Relaxed structures: AuAg2In

One point defect at a time was put into AuAg2In: Au vacancy; In-on-Au antisite. The perfect cell has 36 atoms. Its lattice was held, and the atoms relaxed.

AuAg2In (P-3m1), relaxed in r2SCAN:
{"group": "P-3m1", "cell": {"a": 3.061, "c": 9.319}, "sites": [["Ag", "2d", "1/3", "2/3", 0.7429], ["Au", "1b", 0, 0, 0.5], ["In", "1a", 0, 0, 0]]}

AuAg2In (P-3m1), relaxed in r2SCAN+SOC:
{"group": "P-3m1", "cell": {"a": 3.055, "c": 9.308}, "sites": [["Ag", "2d", "1/3", "2/3", 0.2575], ["Au", "1b", 0, 0, 0.5], ["In", "1a", 0, 0, 0]]}

A neutral Au vacancy in AuAg2In (P-3m1), 36-atom cell, relaxed in r2SCAN:
{"group": "R-3m", "cell": {"a": 9.182, "c": 27.958}, "sites": [["Ag", "18h", 0.1082, 0.2164, 0.0788], ["Ag", "18h", 0.1099, 0.555, 0.4141], ["Ag", "18h", 0.1108, 0.2216, 0.4137], ["Au", "6c", 0, 0, 0.3329], ["Au", "18f", 0, 0.3301, 0], ["In", "3b", 0, 0, 0.5], ["In", "6c", 0, 0, 0.1655], ["In", "18g", 0, 0.3329, 0.5]]}

A neutral Au vacancy in AuAg2In (P-3m1), 36-atom cell, relaxed in PBEsol:
{"group": "R-3m", "cell": {"a": 9.056, "c": 27.698}, "sites": [["Ag", "18h", 0.1086, 0.2171, 0.579], ["Ag", "18h", 0.1102, 0.5551, 0.9145], ["Ag", "18h", 0.1109, 0.2218, 0.9142], ["Au", "6c", 0, 0, 0.167], ["Au", "18g", 0, 0.3314, 0.5], ["In", "3a", 0, 0, 0], ["In", "6c", 0, 0, 0.3345], ["In", "18f", 0, 0.3329, 0]]}

A neutral Au vacancy in AuAg2In (P-3m1), 36-atom cell, relaxed in r2SCAN+SOC:
{"group": "R-3m", "cell": {"a": 9.166, "c": 27.924}, "sites": [["Ag", "18h", 0.1082, 0.2163, 0.5784], ["Ag", "18h", 0.1099, 0.5549, 0.9141], ["Ag", "18h", 0.1107, 0.2215, 0.9137], ["Au", "6c", 0, 0, 0.1671], ["Au", "18g", 0, 0.331, 0.5], ["In", "3a", 0, 0, 0], ["In", "6c", 0, 0, 0.3347], ["In", "18f", 0, 0.333, 0]]}

A neutral In-on-Au antisite in AuAg2In (P-3m1), 36-atom cell, relaxed in r2SCAN:
{"group": "R-3m", "cell": {"a": 9.182, "c": 27.958}, "sites": [["Ag", "18h", 0.1092, 0.5546, 0.2484], ["Ag", "18h", 0.1108, 0.2216, 0.2478], ["Ag", "18h", 0.1108, 0.2217, 0.9147], ["Au", "6c", 0, 0, 0.1666], ["Au", "18g", 0, 0.3354, 0.5], ["In", "3a", 0, 0, 0], ["In", "3b", 0, 0, 0.5], ["In", "6c", 0, 0, 0.3329], ["In", "18f", 0, 0.3333, 0]]}

A neutral In-on-Au antisite in AuAg2In (P-3m1), 36-atom cell, relaxed in PBEsol:
{"group": "R-3m", "cell": {"a": 9.056, "c": 27.698}, "sites": [["Ag", "18h", 0.1089, 0.5544, 0.2486], ["Ag", "18h", 0.1109, 0.2218, 0.2481], ["Ag", "18h", 0.111, 0.2219, 0.915], ["Au", "6c", 0, 0, 0.1666], ["Au", "18g", 0, 0.3357, 0.5], ["In", "3a", 0, 0, 0], ["In", "3b", 0, 0, 0.5], ["In", "6c", 0, 0, 0.3331], ["In", "18f", 0, 0.3334, 0]]}

A neutral In-on-Au antisite in AuAg2In (P-3m1), 36-atom cell, relaxed in r2SCAN+SOC:
{"group": "R-3m", "cell": {"a": 9.166, "c": 27.924}, "sites": [["Ag", "18h", 0.109, 0.5545, 0.7483], ["Ag", "18h", 0.1108, 0.2216, 0.7477], ["Ag", "18h", 0.1109, 0.2217, 0.4147], ["Au", "6c", 0, 0, 0.3334], ["Au", "18f", 0, 0.3357, 0], ["In", "3a", 0, 0, 0], ["In", "3b", 0, 0, 0.5], ["In", "6c", 0, 0, 0.167], ["In", "18g", 0, 0.3334, 0.5]]}
